Relaxed structures: Na2LiAlH6

In Na2LiAlH6, one Li atom in 4 was replaced by Zn, Ag or Pb. All runs used one cell of 40 atoms, in which the atoms and the lattice relaxed.

Na2LiAlH6 (Fm-3m), relaxed in r2SCAN (VASP):
{"group": "Fm-3m", "cell": {"a": 7.264}, "sites": [["Al", "4a", 0, 0, 0], ["H", "24e", 0, 0, 0.2386], ["Li", "4b", 0, 0, 0.5], ["Na", "8c", 0.25, 0.25, 0.25]]}

Na2LiAlH6 (Fm-3m), relaxed in PBE (GPAW):
{"group": "Fm-3m", "cell": {"a": 7.351}, "sites": [["Al", "4a", 0, 0, 0], ["H", "24e", 0, 0, 0.2386], ["Li", "4b", 0, 0, 0.5], ["Na", "8c", 0.25, 0.25, 0.25]]}

Zn substituting for Li in Na2LiAlH6 (Fm-3m), 1 in 4, relaxed in r2SCAN (VASP) (doubtful):
{"group": "Pm-3m", "cell": {"a": 7.33}, "sites": [["Al", "1a", 0, 0, 0], ["Al", "3c", 0, 0.5, 0.5], ["H", "6e", 0, 0, 0.2376], ["H", "6f", 0.2425, 0.5, 0.5], ["H", "12h", 0, 0.262, 0.5], ["Li", "3d", 0, 0, 0.5], ["Na", "8g", 0.2475, 0.2475, 0.2475], ["Zn", "1b", 0.5, 0.5, 0.5]]}

Zn substituting for Li in Na2LiAlH6 (Fm-3m), 1 in 4, relaxed in PBEsol (VASP):
{"group": "Pm-3m", "cell": {"a": 7.342}, "sites": [["Al", "1a", 0, 0, 0], ["Al", "3c", 0, 0.5, 0.5], ["H", "6e", 0, 0, 0.2394], ["H", "6f", 0.2449, 0.5, 0.5], ["H", "12h", 0, 0.2603, 0.5], ["Li", "3d", 0, 0, 0.5], ["Na", "8g", 0.2467, 0.2467, 0.2467], ["Zn", "1b", 0.5, 0.5, 0.5]]}

Zn substituting for Li in Na2LiAlH6 (Fm-3m), 1 in 4, relaxed in PBE (GPAW):
{"group": "Pm-3m", "cell": {"a": 7.415}, "sites": [["Al", "1a", 0, 0, 0], ["Al", "3c", 0, 0.5, 0.5], ["H", "6e", 0, 0, 0.2376], ["H", "6f", 0.2424, 0.5, 0.5], ["H", "12h", 0, 0.262, 0.5], ["Li", "3d", 0, 0, 0.5], ["Na", "8g", 0.2466, 0.2466, 0.2466], ["Zn", "1b", 0.5, 0.5, 0.5]]}

Ag substituting for Li in Na2LiAlH6 (Fm-3m), 1 in 4, relaxed in r2SCAN (VASP):
{"group": "Pm-3m", "cell": {"a": 7.348}, "sites": [["Ag", "1b", 0.5, 0.5, 0.5], ["Al", "1a", 0, 0, 0], ["Al", "3c", 0, 0.5, 0.5], ["H", "6e", 0, 0, 0.2372], ["H", "6f", 0.2348, 0.5, 0.5], ["H", "12h", 0, 0.2624, 0.5], ["Li", "3d", 0, 0, 0.5], ["Na", "8g", 0.2493, 0.2493, 0.2493]]}

Ag substituting for Li in Na2LiAlH6 (Fm-3m), 1 in 4, relaxed in PBEsol (VASP):
{"group": "Pm-3m", "cell": {"a": 7.355}, "sites": [["Ag", "1b", 0.5, 0.5, 0.5], ["Al", "1a", 0, 0, 0], ["Al", "3c", 0, 0.5, 0.5], ["H", "6e", 0, 0, 0.2389], ["H", "6f", 0.2378, 0.5, 0.5], ["H", "12h", 0, 0.2605, 0.5], ["Li", "3d", 0, 0, 0.5], ["Na", "8g", 0.2484, 0.2484, 0.2484]]}

Ag substituting for Li in Na2LiAlH6 (Fm-3m), 1 in 4, relaxed in PBE (GPAW):
{"group": "Pm-3m", "cell": {"a": 7.431}, "sites": [["Ag", "1b", 0.5, 0.5, 0.5], ["Al", "1a", 0, 0, 0], ["Al", "3c", 0, 0.5, 0.5], ["H", "6e", 0, 0, 0.2371], ["H", "6f", 0.2353, 0.5, 0.5], ["H", "12h", 0, 0.2622, 0.5], ["Li", "3d", 0, 0, 0.5], ["Na", "8g", 0.2482, 0.2482, 0.2482]]}

Pb substituting for Li in Na2LiAlH6 (Fm-3m), 1 in 4, spin-polarized, relaxed in r2SCAN (VASP):
{"group": "Pm-3m", "cell": {"a": 7.598}, "sites": [["Al", "1a", 0, 0, 0], ["Al", "3c", 0, 0.5, 0.5], ["H", "6e", 0, 0, 0.2315], ["H", "6f", 0.2188, 0.5, 0.5], ["H", "12h", 0, 0.2634, 0.5], ["Li", "3d", 0, 0, 0.5], ["Na", "8g", 0.2383, 0.2383, 0.2383], ["Pb", "1b", 0.5, 0.5, 0.5]]}

Pb substituting for Li in Na2LiAlH6 (Fm-3m), 1 in 4, spin-polarized, relaxed in PBEsol (VASP):
{"group": "Pm-3m", "cell": {"a": 7.599}, "sites": [["Al", "1a", 0, 0, 0], ["Al", "3c", 0, 0.5, 0.5], ["H", "6e", 0, 0, 0.2334], ["H", "6f", 0.2211, 0.5, 0.5], ["H", "12h", 0, 0.2617, 0.5], ["Li", "3d", 0, 0, 0.5], ["Na", "8g", 0.2377, 0.2377, 0.2377], ["Pb", "1b", 0.5, 0.5, 0.5]]}

Pb substituting for Li in Na2LiAlH6 (Fm-3m), 1 in 4, spin-polarized, relaxed in PBE (GPAW):
{"group": "Pm-3m", "cell": {"a": 7.67}, "sites": [["Al", "1a", 0, 0, 0], ["Al", "3c", 0, 0.5, 0.5], ["H", "6e", 0, 0, 0.2316], ["H", "6f", 0.2196, 0.5, 0.5], ["H", "12h", 0, 0.2631, 0.5], ["Li", "3d", 0, 0, 0.5], ["Na", "8g", 0.2372, 0.2372, 0.2372], ["Pb", "1b", 0.5, 0.5, 0.5]]}
